Computed properties of PbBeS2 (R-3m)

PbBeS2 was built from PbZnS2 (R-3m; itself made from PbTe by substitution) by replacing Zn by Be.

Structure relaxed by PBE in the program GPAW. Relaxed separately: the machine-learned potential SevenNet-l3i5.

Computing times, on virtual CPUs of a shared server
Method | k-points | One run
PBE (GPAW) | 10×10×10 | 3.8 min on 2 CPUs
r2SCAN+rVV10 (VASP) | 10×10×10 | not given
SevenNet-l3i5 | n/a | under 1 s on 1 CPU
One run is the wall time to compute the 4-atom cell from scratch, at fixed geometry with those k-points, plus any analysis of its bands, orbitals and charges, which differs between methods.

A machine-learned potential finds that this structure, once disturbed, distorts and gains at least 275 meV per atom. The density of states is a broadened average over interpolated bands, and can be 20% or more from the value at the Fermi level itself. The formation energy's elemental references include the S8 molecule.

Property | Method and value
Formation energy (eV/atom) | PBE gives −0.368, SevenNet-l3i5 gives −0.353
Volume per atom (Å³) | PBE gives 18.81, SevenNet-l3i5 gives 18.57
Density of states at E_F (states/eV per atom) | PBE gives 0.07

It has no band gap in PBE, and the states at the Fermi level are mainly S p and Pb p.

At 0 K, SevenNet-l3i5 finds it unstable against strain.

data_PbBeS2
_symmetry_space_group_name_H-M 'R-3m'
_symmetry_Int_Tables_number 166
_cell_length_a 3.644
_cell_length_b 3.644
_cell_length_c 19.623
_cell_angle_alpha 90
_cell_angle_beta 90
_cell_angle_gamma 120
loop_
_atom_site_label
_atom_site_fract_x
_atom_site_fract_y
_atom_site_fract_z
S1 0 0 0.2274
Be1 0 0 0.5
Pb1 0 0 0